Relaxed structures: MgCuVO4

In MgCuVO4, one O atom in 16 (4-fold site) was replaced by P, S or Cl. All runs used one cell of 28 atoms, in which the atoms and the lattice relaxed.

MgCuVO4 (Cmcm), relaxed in HSE06:
{"group": "Cmcm", "cell": {"a": 5.692, "b": 8.677, "c": 6.281}, "sites": [["Cu", "4c", 0, 0.3341, 0.75], ["Mg", "4a", 0, 0, 0], ["O", "8f", 0, 0.2398, 0.0358], ["O", "8g", 0.2493, 0.0279, 0.75], ["V", "4c", 0, 0.3547, 0.25]]}

MgCuVO4 (Cmcm), relaxed in r2SCAN+rVV10:
{"group": "Cmcm", "cell": {"a": 5.676, "b": 8.603, "c": 6.221}, "sites": [["Cu", "4c", 0, 0.3375, 0.75], ["Mg", "4a", 0, 0, 0], ["O", "8f", 0, 0.2405, 0.0293], ["O", "8g", 0.2474, 0.0228, 0.75], ["V", "4c", 0, 0.3561, 0.25]]}

P substituting for O (4-fold site) in MgCuVO4 (Cmcm), 1 in 16, spin-polarized, relaxed in HSE06:
28
Lattice="5.9025 0.0785 0 -3.0098 -4.3674 -6.3851 3.0098 4.3674 -6.3851" pbc="T T T"
O 1.428 -0.194 -11.258
O 4.33 -0.181 -11.214
Mg 5.755 -0.023 -9.774
O -0.134 -2.161 -9.358
V -0.145 -3.13 -7.981
Cu 3.196 -1.319 -7.981
P 1.549 0.207 -7.981
O 4.597 0.283 -7.981
V 3.315 1.481 -7.981
Cu 6.616 2.498 -7.981
O -0.134 -2.161 -6.605
O 3.118 2.43 -6.588
Mg 2.848 -4.213 -6.426
Mg 5.755 -0.023 -6.188
O 2.855 -2.159 -6.146
O 5.927 2.167 -6.126
Cu 2.816 1.478 -4.874
V 2.875 -1.18 -4.775
V 5.885 3.188 -4.803
Cu -0.194 -2.889 -4.704
O 1.428 -0.194 -4.705
O 4.33 -0.181 -4.749
O 2.918 -2.201 -3.452
O 5.865 2.208 -3.432
Mg 5.858 0.154 -3.152
O 0.108 -1.937 -2.989
O 4.293 0.187 -1.596
O 1.363 0.389 -1.596

P substituting for O (4-fold site) in MgCuVO4 (Cmcm), 1 in 16, spin-polarized, relaxed in PBEsol:
28
Lattice="5.9052 0.0708 0 -3.006 -4.3259 -6.3088 3.006 4.3259 -6.3088" pbc="T T T"
O 1.421 -0.137 -11.116
O 4.347 -0.127 -11.106
Mg 5.746 -0.035 -9.655
O -0.125 -2.169 -9.296
V -0.148 -3.134 -7.886
Cu 3.197 -1.279 -7.886
P 1.542 0.199 -7.886
O 4.606 0.211 -7.886
V 3.325 1.458 -7.886
Cu 6.679 2.467 -7.886
O -0.125 -2.169 -6.476
O 3.113 2.386 -6.448
Mg 2.837 -4.171 -6.346
O 2.869 -2.113 -6.12
Mg 5.746 -0.035 -6.117
O 5.916 2.153 -6.098
Cu 2.81 1.406 -4.813
V 5.888 3.177 -4.751
Cu -0.196 -2.92 -4.65
V 2.882 -1.149 -4.712
O 1.421 -0.137 -4.656
O 4.347 -0.127 -4.666
O 2.91 -2.173 -3.366
O 5.875 2.213 -3.343
Mg 5.843 0.154 -3.117
O 0.107 -1.94 -3.015
O 4.297 0.125 -1.577
O 1.341 0.349 -1.577

P substituting for O (4-fold site) in MgCuVO4 (Cmcm), 1 in 16, spin-polarized, relaxed in r2SCAN:
28
Lattice="5.9159 0.0686 0 -3.0097 -4.3316 -6.3446 3.0097 4.3316 -6.3446" pbc="T T T"
O 1.426 -0.148 -11.182
O 4.355 -0.145 -11.156
Mg 5.762 -0.026 -9.703
O -0.128 -2.16 -9.336
V -0.144 -3.128 -7.931
Cu 3.191 -1.338 -7.931
P 1.565 0.184 -7.931
O 4.613 0.225 -7.931
V 3.332 1.454 -7.931
Cu 6.673 2.457 -7.931
O -0.128 -2.16 -6.526
O 3.122 2.394 -6.502
Mg 2.849 -4.188 -6.378
Mg 5.762 -0.026 -6.158
O 2.871 -2.134 -6.132
O 5.932 2.151 -6.124
Cu 2.808 1.448 -4.834
V 5.894 3.176 -4.779
Cu -0.202 -2.884 -4.683
V 2.885 -1.156 -4.738
O 1.426 -0.148 -4.68
O 4.355 -0.145 -4.706
O 2.922 -2.181 -3.393
O 5.881 2.197 -3.385
Mg 5.859 0.143 -3.138
O 0.112 -1.937 -3.015
O 4.303 0.136 -1.586
O 1.339 0.37 -1.586

P substituting for O (4-fold site) in MgCuVO4 (Cmcm), 1 in 16, spin-polarized, relaxed in r2SCAN+rVV10:
28
Lattice="5.8894 0.0681 0 -2.9961 -4.3173 -6.3236 2.9961 4.3173 -6.3236" pbc="T T T"
O 1.411 -0.143 -11.146
O 4.334 -0.138 -11.123
Mg 5.738 -0.024 -9.675
O -0.128 -2.149 -9.308
V -0.141 -3.118 -7.904
Cu 3.199 -1.336 -7.904
P 1.564 0.176 -7.904
O 4.603 0.218 -7.904
V 3.324 1.45 -7.904
Cu 6.651 2.451 -7.904
O -0.128 -2.149 -6.501
O 3.105 2.389 -6.477
Mg 2.832 -4.173 -6.358
O 2.856 -2.13 -6.114
Mg 5.738 -0.024 -6.134
O 5.898 2.14 -6.109
Cu 2.793 1.44 -4.818
V 5.863 3.165 -4.765
Cu -0.203 -2.877 -4.667
V 2.867 -1.153 -4.721
O 1.411 -0.143 -4.663
O 4.334 -0.138 -4.686
O 2.902 -2.177 -3.376
O 5.852 2.188 -3.371
Mg 5.828 0.144 -3.127
O 0.109 -1.929 -3.008
O 4.293 0.134 -1.581
O 1.335 0.361 -1.581

S substituting for O (4-fold site) in MgCuVO4 (Cmcm), 1 in 16, relaxed in HSE06:
28
Lattice="5.8938 0.0684 0 -2.9975 -4.3472 -6.3975 2.9975 4.3472 -6.3975" pbc="T T T"
O 1.42 -0.208 -11.24
O 4.332 -0.196 -11.249
Mg 5.731 -0.006 -9.79
O -0.106 -2.134 -9.368
V -0.111 -3.113 -7.997
Cu 3.112 -1.293 -7.997
S 1.482 0.22 -7.997
O 4.574 0.314 -7.997
V 3.249 1.445 -7.997
Cu 6.51 2.614 -7.997
O -0.106 -2.134 -6.626
O 3.122 2.367 -6.604
Mg 2.877 -4.211 -6.435
O 2.887 -2.173 -6.167
Mg 5.731 -0.006 -6.204
O 5.878 2.124 -6.107
Cu -0.139 -2.879 -4.757
V 2.871 -1.2 -4.798
O 1.42 -0.208 -4.754
Cu 2.858 1.468 -4.839
V 5.869 3.147 -4.798
O 4.332 -0.196 -4.745
O 2.881 -2.223 -3.489
O 5.885 2.174 -3.429
Mg 5.875 0.136 -3.161
O 0.124 -1.98 -2.993
O 4.34 0.212 -1.599
O 1.41 0.34 -1.599

S substituting for O (4-fold site) in MgCuVO4 (Cmcm), 1 in 16, relaxed in PBEsol:
28
Lattice="5.9079 0.0545 0 -2.995 -4.2937 -6.3193 2.995 4.2937 -6.3193" pbc="T T T"
O 1.419 -0.144 -11.097
O 4.359 -0.147 -11.134
Mg 5.737 -0.023 -9.667
O -0.091 -2.141 -9.299
V -0.111 -3.121 -7.899
Cu 3.129 -1.225 -7.899
S 1.472 0.221 -7.899
O 4.588 0.224 -7.899
V 3.267 1.418 -7.899
Cu 6.565 2.519 -7.899
O -0.091 -2.141 -6.499
O 3.128 2.312 -6.456
Mg 2.879 -4.169 -6.355
O 2.906 -2.121 -6.146
Mg 5.737 -0.023 -6.131
O 5.883 2.118 -6.087
Cu 2.847 1.391 -4.778
Cu -0.148 -2.903 -4.701
V 2.883 -1.162 -4.739
O 1.419 -0.144 -4.701
O 4.359 -0.147 -4.664
V 5.878 3.132 -4.74
O 2.888 -2.176 -3.392
O 5.901 2.173 -3.333
Mg 5.874 0.125 -3.124
O 0.133 -1.981 -3.023
O 4.345 0.127 -1.58
O 1.384 0.293 -1.58

S substituting for O (4-fold site) in MgCuVO4 (Cmcm), 1 in 16, relaxed in r2SCAN:
28
Lattice="5.9039 0.0542 0 -2.9926 -4.3099 -6.3512 2.9926 4.3099 -6.3512" pbc="T T T"
O 1.419 -0.16 -11.159
O 4.356 -0.16 -11.179
Mg 5.741 -0.018 -9.714
O -0.098 -2.136 -9.336
V -0.11 -3.117 -7.939
Cu 3.137 -1.285 -7.939
S 1.492 0.196 -7.939
O 4.587 0.243 -7.939
V 3.265 1.423 -7.939
Cu 6.528 2.535 -7.939
O -0.098 -2.136 -6.542
O 3.117 2.33 -6.508
Mg 2.879 -4.188 -6.384
O 2.902 -2.145 -6.155
Mg 5.741 -0.018 -6.164
O 5.886 2.115 -6.109
V 2.881 -1.175 -4.759
Cu 2.843 1.435 -4.802
V 5.874 3.135 -4.768
Cu -0.15 -2.875 -4.725
O 1.419 -0.16 -4.719
O 4.356 -0.16 -4.699
O 2.894 -2.195 -3.418
O 5.895 2.165 -3.372
Mg 5.872 0.122 -3.142
O 0.124 -1.98 -3.019
O 4.342 0.149 -1.588
O 1.385 0.306 -1.588

S substituting for O (4-fold site) in MgCuVO4 (Cmcm), 1 in 16, relaxed in r2SCAN+rVV10:
28
Lattice="5.8778 0.0553 0 -2.9804 -4.2964 -6.3314 2.9804 4.2964 -6.3314" pbc="T T T"
O 1.406 -0.155 -11.125
O 4.337 -0.153 -11.149
Mg 5.716 -0.015 -9.685
O -0.097 -2.125 -9.311
V -0.106 -3.106 -7.914
Cu 3.139 -1.287 -7.914
S 1.491 0.188 -7.914
O 4.576 0.239 -7.914
V 3.255 1.421 -7.914
Cu 6.497 2.534 -7.914
O -0.097 -2.125 -6.518
O 3.102 2.326 -6.483
Mg 2.863 -4.174 -6.365
O 2.89 -2.14 -6.138
Mg 5.716 -0.015 -6.143
O 5.856 2.107 -6.096
Cu 2.819 1.428 -4.788
V 5.846 3.126 -4.754
Cu -0.161 -2.868 -4.709
V 2.866 -1.171 -4.743
O 1.406 -0.155 -4.704
O 4.337 -0.153 -4.679
O 2.876 -2.189 -3.401
O 5.871 2.157 -3.359
Mg 5.843 0.122 -3.132
O 0.122 -1.971 -3.014
O 4.333 0.15 -1.583
O 1.382 0.296 -1.583

Cl substituting for O (4-fold site) in MgCuVO4 (Cmcm), 1 in 16, spin-polarized, relaxed in HSE06:
28
Lattice="5.8468 0.0391 0 -2.9524 -4.3752 -6.3636 2.9524 4.3752 -6.3636" pbc="T T T"
O 4.29 -0.213 -11.174
O 1.41 -0.233 -11.142
Mg 5.651 -0.011 -9.671
O -0.067 -2.134 -9.319
V -0.063 -3.115 -7.955
Cu 3.412 -1.542 -7.955
Cl 1.604 0.058 -7.955
O 4.544 0.23 -7.955
V 3.288 1.595 -7.955
Cu 6.057 2.845 -7.955
O -0.067 -2.134 -6.59
O 3.009 2.404 -6.494
Mg 2.849 -4.285 -6.366
Mg 5.651 -0.011 -6.239
O 2.889 -2.235 -6.093
O 5.833 2.127 -6.139
V 2.854 -1.236 -4.752
O 1.41 -0.233 -4.767
Cu 2.803 1.44 -4.796
V 5.806 3.139 -4.793
Cu -0.149 -2.935 -4.749
O 4.29 -0.213 -4.735
O 5.841 2.14 -3.453
O 2.881 -2.248 -3.406
Mg 5.801 0.09 -3.18
O 0.056 -1.971 -3.052
O 1.423 0.305 -1.591
O 4.337 0.25 -1.591

Cl substituting for O (4-fold site) in MgCuVO4 (Cmcm), 1 in 16, spin-polarized, relaxed in PBEsol:
28
Lattice="5.8347 0.0245 0 -2.9357 -4.3297 -6.2879 2.9357 4.3297 -6.2879" pbc="T T T"
O 4.31 -0.162 -11.058
O 1.404 -0.182 -11.011
Mg 5.669 -0.018 -9.56
O -0.033 -2.129 -9.262
V -0.043 -3.097 -7.86
Cu 3.396 -1.564 -7.86
Cl 1.612 0.057 -7.86
O 4.521 0.152 -7.86
V 3.317 1.565 -7.86
Cu 5.748 2.913 -7.86
O -0.033 -2.129 -6.458
O 2.993 2.344 -6.372
Mg 2.84 -4.256 -6.292
Mg 5.669 -0.018 -6.159
O 2.926 -2.193 -6.078
O 5.82 2.105 -6.117
Cu -0.148 -2.977 -4.693
V 2.865 -1.212 -4.691
O 1.404 -0.182 -4.708
O 4.31 -0.162 -4.662
Cu 2.787 1.353 -4.738
V 5.801 3.118 -4.741
O 5.861 2.136 -3.354
O 2.884 -2.224 -3.315
O 0.057 -1.986 -3.06
Mg 5.775 0.074 -3.14
O 1.428 0.205 -1.572
O 4.342 0.202 -1.572

Cl substituting for O (4-fold site) in MgCuVO4 (Cmcm), 1 in 16, spin-polarized, relaxed in r2SCAN:
28
Lattice="5.8416 0.0253 0 -2.9397 -4.3426 -6.3202 2.9397 4.3426 -6.3202" pbc="T T T"
O 1.405 -0.19 -11.064
O 4.308 -0.176 -11.102
Mg 5.671 -0.021 -9.603
O -0.045 -2.133 -9.295
V -0.045 -3.109 -7.9
Cu 3.411 -1.571 -7.9
Cl 1.612 0.062 -7.9
O 4.536 0.164 -7.9
V 3.326 1.588 -7.9
Cu 5.852 2.853 -7.9
O -0.045 -2.133 -6.506
O 2.997 2.366 -6.41
Mg 2.844 -4.27 -6.32
Mg 5.671 -0.021 -6.197
O 2.914 -2.211 -6.099
O 5.824 2.11 -6.128
Cu 2.781 1.394 -4.76
V 5.801 3.125 -4.755
Cu -0.159 -2.949 -4.72
V 2.861 -1.218 -4.725
O 1.405 -0.19 -4.737
O 4.308 -0.176 -4.698
O 2.884 -2.232 -3.353
O 5.854 2.132 -3.381
Mg 5.784 0.072 -3.16
O 0.058 -1.976 -3.07
O 1.428 0.226 -1.58
O 4.346 0.205 -1.58

Cl substituting for O (4-fold site) in MgCuVO4 (Cmcm), 1 in 16, spin-polarized, relaxed in r2SCAN+rVV10:
28
Lattice="5.8135 0.0236 0 -2.9243 -4.3291 -6.2991 2.9243 4.3291 -6.2991" pbc="T T T"
O 4.287 -0.172 -11.068
O 1.391 -0.188 -11.029
Mg 5.647 -0.021 -9.573
O -0.042 -2.122 -9.267
V -0.045 -3.097 -7.874
Cu 3.401 -1.57 -7.874
Cl 1.608 0.06 -7.874
O 4.518 0.159 -7.874
V 3.315 1.587 -7.874
Cu 5.836 2.857 -7.874
O -0.042 -2.122 -6.48
O 2.978 2.36 -6.384
Mg 2.83 -4.258 -6.299
Mg 5.647 -0.021 -6.175
O 2.898 -2.208 -6.082
O 5.795 2.096 -6.112
Cu -0.157 -2.946 -4.706
V 2.845 -1.218 -4.707
O 1.391 -0.188 -4.719
O 4.287 -0.172 -4.68
Cu 2.767 1.383 -4.743
V 5.77 3.111 -4.742
O 5.822 2.122 -3.367
O 2.871 -2.233 -3.337
O 0.053 -1.969 -3.064
Mg 5.754 0.071 -3.15
O 1.415 0.22 -1.575
O 4.327 0.198 -1.575
